Relaxed structures: HfZrTi2W8

One point defect at a time was put into HfZrTi2W8: Zr-on-Ti antisite (next to 1 Hf, 3 Ti and 12 W); Ti vacancy (next to 3 Ti, 12 W and 1 Zr). The perfect cell has 36 atoms. Its lattice was held, and the atoms relaxed.

A neutral Zr-on-Ti antisite (next to 1 Hf, 3 Ti and 12 W) in HfZrTi2W8 (P3m1), 36-atom cell, relaxed in PBE:
{"group": "P31m", "cell": {"a": 9.323, "c": 8.613}, "sites": [["Hf", "1a", 0, 0, 0.9386], ["Hf", "2b", "1/3", "2/3", 0.9373], ["Ti", "2b", "1/3", "2/3", 0.5577], ["Ti", "3c", 0, 0.6644, 0.4419], ["W", "3c", 0, 0.164, 0.252], ["W", "3c", 0, 0.3337, 0.0003], ["W", "3c", 0, 0.3346, 0.5001], ["W", "3c", 0, 0.5033, 0.7462], ["W", "6d", 0.1642, 0.8291, 0.7466], ["W", "6d", 0.1702, 0.5036, 0.2541], ["Zr", "1a", 0, 0, 0.5585], ["Zr", "3c", 0, 0.6662, 0.0622]]}
